Relaxed structures: Bi2OS2

The amount of P in Bi2OS2 was varied, by putting it in place of one S atom (1-fold site) in cells of 50, 20 and 10 atoms. In each cell the atoms and the lattice relaxed.

Bi2OS2 (P4/nmm), relaxed in rVV10 (our DFT code):
{"group": "P4/nmm", "origin": 2, "cell": {"a": 4.009, "c": 14.155}, "sites": [["Bi", "2c", 0.25, 0.25, 0.0903], ["Bi", "2c", 0.25, 0.25, 0.6324], ["O", "2a", 0.25, 0.75, 0], ["S", "2c", 0.25, 0.25, 0.3958], ["S", "2c", 0.25, 0.25, 0.8122]]}

Bi2OS2 (P4/nmm), relaxed in vdW-DF3-opt1 (Quantum ESPRESSO):
{"group": "P4/nmm", "origin": 2, "cell": {"a": 3.95, "c": 13.864}, "sites": [["Bi", "2c", 0.25, 0.25, 0.0912], ["Bi", "2c", 0.25, 0.25, 0.6315], ["O", "2a", 0.25, 0.75, 0], ["S", "2c", 0.25, 0.25, 0.395], ["S", "2c", 0.25, 0.25, 0.8132]]}

Bi2OS2 (P4/nmm), relaxed in LDA (Quantum ESPRESSO):
{"group": "P4/nmm", "origin": 2, "cell": {"a": 3.908, "c": 13.705}, "sites": [["Bi", "2c", 0.25, 0.25, 0.0915], ["Bi", "2c", 0.25, 0.25, 0.631], ["O", "2a", 0.25, 0.75, 0], ["S", "2c", 0.25, 0.25, 0.3956], ["S", "2c", 0.25, 0.25, 0.8138]]}

P substituting for S (1-fold site) in Bi2OS2 (P4/nmm), 5% P, spin-polarized, relaxed in rVV10 (our DFT code):
50
Lattice="8.0145 -4.0155 0 4.0007 8.0178 0 0 0 14.2123" pbc="T T T"
O 6.01 -2.009 0.014
O 0.007 -0.002 0.007
O 3.999 0 0.007
O 8.013 0.024 0.017
O 2.004 2.013 0.022
O 5.994 2.003 0.004
O 10.027 1.997 0.004
O 4.003 4.008 0.014
O 8.008 3.976 0.017
O 6.003 6.002 0.022
Bi 2.003 -0.001 1.299
Bi 6.017 -0.031 1.28
Bi 9.985 -0.011 1.309
Bi 6.037 4.011 1.309
Bi 10.004 4.031 1.28
S 8.008 -1.997 2.666
S 4.005 2.012 2.664
S 8.011 2 2.682
S 4.002 6.003 2.664
S 8.013 5.997 2.666
Bi 8.012 -2.005 5.222
Bi 4.001 2.001 5.206
Bi 8.011 2 5.23
Bi 4.006 6.014 5.206
Bi 8.009 6.004 5.222
S 2.003 -0.001 5.517
S 6.006 -0.003 5.625
S 10.014 -0.006 5.629
S 6.007 4.006 5.629
S 10.015 4.003 5.625
S 7.997 -1.988 8.547
S 8.024 5.988 8.547
S 3.995 2.011 8.58
S 8.011 2 8.594
S 4.012 6.004 8.58
Bi 2.003 -0.001 8.926
Bi 6.005 -0.01 8.993
Bi 10.013 -0.005 8.996
Bi 6.008 4.004 8.996
Bi 10.016 4.01 8.993
P 2.003 -0.001 11.528
S 5.996 -0.026 11.543
S 10.011 -0.006 11.549
S 6.01 4.006 11.549
S 10.025 4.026 11.543
Bi 3.981 -1.978 12.908
Bi 8.039 -2.04 12.908
Bi 8.011 2 12.947
Bi 4.027 2.028 12.981
Bi 3.98 5.987 12.981

P substituting for S (1-fold site) in Bi2OS2 (P4/nmm), 5% P, spin-polarized, relaxed in r2SCAN+D3(BJ) (our DFT code):
50
Lattice="7.8863 -3.9498 0 3.9357 7.8847 0 0 0 13.9703" pbc="T T T"
O 5.914 -1.976 0.016
O 0.007 -0.001 0.008
O 3.935 -0.002 0.008
O 7.885 0.027 0.02
O 1.972 1.979 0.022
O 5.893 1.969 0
O 9.871 1.963 0
O 3.939 3.941 0.005
O 7.879 3.905 0.02
O 5.905 5.903 0.022
Bi 1.971 -0.001 1.272
Bi 5.924 -0.035 1.252
Bi 9.822 -0.012 1.278
Bi 5.942 3.944 1.278
Bi 9.84 3.967 1.252
S 7.88 -1.963 2.613
S 3.939 1.977 2.611
S 7.882 1.966 2.629
S 3.939 5.905 2.611
S 7.884 5.895 2.613
Bi 7.884 -1.971 5.122
Bi 3.936 1.967 5.105
Bi 7.882 1.966 5.13
Bi 3.942 5.914 5.105
Bi 7.88 5.903 5.122
S 1.971 -0.001 5.376
S 5.91 -0.005 5.484
S 1.967 3.943 5.487
S 5.91 3.939 5.487
S 9.853 3.937 5.484
S 7.871 -1.957 8.447
S 7.893 5.889 8.447
S 3.931 1.975 8.487
S 7.882 1.966 8.497
S 3.947 5.906 8.487
Bi 1.971 -0.001 8.774
Bi 5.906 -0.009 8.854
Bi 9.852 -0.006 8.856
Bi 5.912 3.938 8.856
Bi 9.857 3.941 8.854
P 1.971 -0.001 11.339
S 5.9 -0.028 11.356
S 9.85 -0.008 11.361
S 5.914 3.94 11.361
S 9.864 3.96 11.356
Bi 7.915 -2.018 12.691
Bi 3.913 -1.934 12.691
Bi 7.882 1.966 12.733
Bi 3.964 1.993 12.765
Bi 3.914 5.888 12.765

P substituting for S (1-fold site) in Bi2OS2 (P4/nmm), 12.5% P, relaxed in rVV10 (our DFT code):
20
Lattice="3.9957 -3.9957 0 -3.9957 -3.9957 0 3.9957 0 -14.307" pbc="T T T"
O 1.998 -5.985 -14.301
O 0.009 -3.996 -14.301
O 3.987 -3.996 -14.301
O 1.998 -2.007 -14.301
Bi 1.998 -3.996 -13.018
Bi 5.994 -3.996 -13.028
S 3.996 -5.994 -11.624
S 3.996 -1.998 -11.624
Bi 3.996 -5.994 -9.08
Bi 3.996 -1.998 -9.08
S 1.998 -3.996 -8.65
S 5.994 -3.996 -8.584
S 0 -5.994 -5.717
S 0 -1.998 -5.717
Bi -1.998 -3.996 -5.26
Bi 1.998 -3.996 -5.206
S -1.998 -3.996 -2.707
P 1.998 -3.996 -2.585
Bi 0 -5.994 -1.3
Bi 0 -1.998 -1.3

P substituting for S (1-fold site) in Bi2OS2 (P4/nmm), 12.5% P, relaxed in vdW-DF3-opt1 (Quantum ESPRESSO):
20
Lattice="3.9338 -3.9338 0 -3.9338 -3.9338 0 3.9338 0 -14.0125" pbc="T T T"
O 1.967 -5.892 -14.009
O 0.009 -3.934 -14.009
O 3.925 -3.934 -14.009
O 1.967 -1.976 -14.009
Bi 5.901 -3.934 -12.751
Bi 1.967 -3.934 -12.739
S 3.934 -5.901 -11.399
S 3.934 -1.967 -11.399
Bi 3.934 -5.901 -8.881
Bi 3.934 -1.967 -8.881
S 1.967 -3.934 -8.478
S 5.901 -3.934 -8.41
S 0 -5.901 -5.593
S 0 -1.967 -5.593
Bi -1.967 -3.934 -5.163
Bi 1.967 -3.934 -5.103
S -1.967 -3.934 -2.635
P 1.967 -3.934 -2.508
Bi 0 -5.901 -1.29
Bi 0 -1.967 -1.29

P substituting for S (1-fold site) in Bi2OS2 (P4/nmm), 12.5% P, relaxed in r2SCAN+D3(BJ) (our DFT code):
20
Lattice="3.9282 -3.9282 0 -3.9282 -3.9282 0 3.9282 0 -14.0515" pbc="T T T"
O 1.964 -5.881 -14.047
O 0.011 -3.928 -14.047
O 3.917 -3.928 -14.047
O 1.964 -1.975 -14.047
Bi 1.964 -3.928 -12.79
Bi 5.892 -3.928 -12.807
S 3.928 -5.892 -11.423
S 3.928 -1.964 -11.423
Bi 3.928 -5.892 -8.927
Bi 3.928 -1.964 -8.927
S 1.964 -3.928 -8.554
S 5.892 -3.928 -8.479
S 0 -5.892 -5.569
S 0 -1.964 -5.569
Bi -1.964 -3.928 -5.153
Bi 1.964 -3.928 -5.089
S -1.964 -3.928 -2.649
P 1.964 -3.928 -2.518
Bi 0 -5.892 -1.277
Bi 0 -1.964 -1.277

P substituting for S (1-fold site) in Bi2OS2 (P4/nmm), 12.5% P, relaxed in HSE06+D3(BJ) (our DFT code):
20
Lattice="3.8948 -3.8948 0 -3.8948 -3.8948 0 3.8948 0 -13.7378" pbc="T T T"
O 1.947 -5.832 -13.731
O 0.01 -3.895 -13.731
O 3.885 -3.895 -13.731
O 1.947 -1.957 -13.731
Bi 1.947 -3.895 -12.468
Bi 5.842 -3.895 -12.492
S 3.895 -5.842 -11.164
S 3.895 -1.947 -11.164
Bi 3.895 -5.842 -8.688
Bi 3.895 -1.947 -8.688
S 1.947 -3.895 -8.444
S 5.842 -3.895 -8.293
S 0 -5.842 -5.434
S 0 -1.947 -5.434
Bi 1.947 -3.895 -5.056
Bi -1.947 -3.895 -5.049
S -1.947 -3.895 -2.573
P 1.947 -3.895 -2.468
Bi 0 -5.842 -1.258
Bi 0 -1.947 -1.258

P substituting for S (1-fold site) in Bi2OS2 (P4/nmm), 25% P, spin-polarized, relaxed in rVV10 (our DFT code):
10
Lattice="0 -3.9876 0 3.9876 0 0 0 0 14.5523" pbc="T T T"
O 1.994 -1.994 0.082
O 0 0 0.082
Bi 1.994 0 1.385
S 0 -1.994 2.746
Bi 0 -1.994 5.308
S 1.994 0 5.683
S 0 -1.994 8.631
Bi 1.994 0 9.149
P 1.994 0 11.792
Bi 0 -1.994 13.352

P substituting for S (1-fold site) in Bi2OS2 (P4/nmm), 25% P, spin-polarized, relaxed in LDA (Quantum ESPRESSO):
10
Lattice="0 -3.8773 0 3.8773 0 0 0 0 14.0617" pbc="T T T"
O 1.939 -1.939 0.055
O 0 0 0.055
Bi 1.939 0 1.328
S 0 -1.939 2.629
Bi 0 -1.939 5.146
S 1.939 0 5.524
S 0 -1.939 8.344
Bi 1.939 0 8.869
P 1.939 0 11.461
Bi 0 -1.939 12.837

P substituting for S (1-fold site) in Bi2OS2 (P4/nmm), 25% P, spin-polarized, relaxed in r2SCAN+D3(BJ) (our DFT code):
10
Lattice="0 -3.9231 0 3.9231 0 0 0 0 14.2092" pbc="T T T"
O 1.962 -1.962 0.059
O 0 0 0.059
Bi 1.962 0 1.328
S 0 -1.962 2.669
Bi 0 -1.962 5.18
S 1.962 0 5.509
S 0 -1.962 8.522
Bi 1.962 0 8.965
P 1.962 0 11.552
Bi 0 -1.962 12.995
